Monoclinic Sb4SeTe5 from first principles

The starting structure is that of Sb2Te3 (R-3m), with 1/6 of the Te replaced by Se in one ordered arrangement.

Method
Structure relaxed by LDA in the program VASP. Also run on that structure: the hybrid PBE0@PBE (GPAW) and the hybrid HSE06 (VASP). Relaxed separately: the machine-learned potential PET-OMat-S.

Computing times, on virtual CPUs of a shared server
Method | k-points | One run
LDA (VASP) | 6×4×6 | not given
PBE0@PBE (GPAW) | 3×2×3 | 2.6 min on 4 CPUs
HSE06 (VASP) | 3×2×3 | not given
PET-OMat-S | n/a | under 1 s on 1 CPU
One run is the wall time to compute the 10-atom cell from scratch, at fixed geometry with those k-points, plus any analysis of its bands, orbitals and charges, which differs between methods.

The PBE0@PBE k-mesh misses a band edge, which was reached by a step of 0.32 eV along the LDA bands. The HSE06 k-mesh misses a band edge, which was reached by a step of 0.32 eV along the LDA bands. Spin-orbit coupling is left out of the properties listed below, though the crystal holds Sb and Te. A review of the runs doubts the band gap from PBE0@PBE (GPAW) and HSE06 (VASP), as the step to a band edge, which was taken from another method's bands, may not hold here.

Properties
Band gap (eV): PBE0@PBE gives 0.21, HSE06 gives 0.00
Formation energy (eV/atom): LDA gives −0.145, PET-OMat-S gives −0.162
Volume per atom (Å³): LDA gives 30.02, PET-OMat-S gives 35.06
Bulk modulus (GPa): LDA gives 44, PET-OMat-S gives 17
Shear modulus (GPa): LDA gives 27, PET-OMat-S gives 11
Debye temperature from elasticity (K): LDA gives 213, PET-OMat-S gives 143
Highest TO phonon at Γ (cm⁻¹): LDA gives 173, PET-OMat-S gives 177

Stability
At 0 K, LDA finds no imaginary vibration at the zone centre.

Structure
data_Sb4SeTe5
_symmetry_space_group_name_H-M 'C2/m'
_symmetry_Int_Tables_number 12
_cell_length_a 19.714
_cell_length_b 4.211
_cell_length_c 7.287
_cell_angle_alpha 90
_cell_angle_beta 97.06
_cell_angle_gamma 90
loop_
_atom_site_label
_atom_site_fract_x
_atom_site_fract_y
_atom_site_fract_z
Se1 0 0 0.5
Sb1 0.0965 0 0.2057
Sb2 0.4076 0 0.3114
Te1 0.8207 0 0.1091
Te2 0.3139 0 0.6047
Te3 0 0.5 0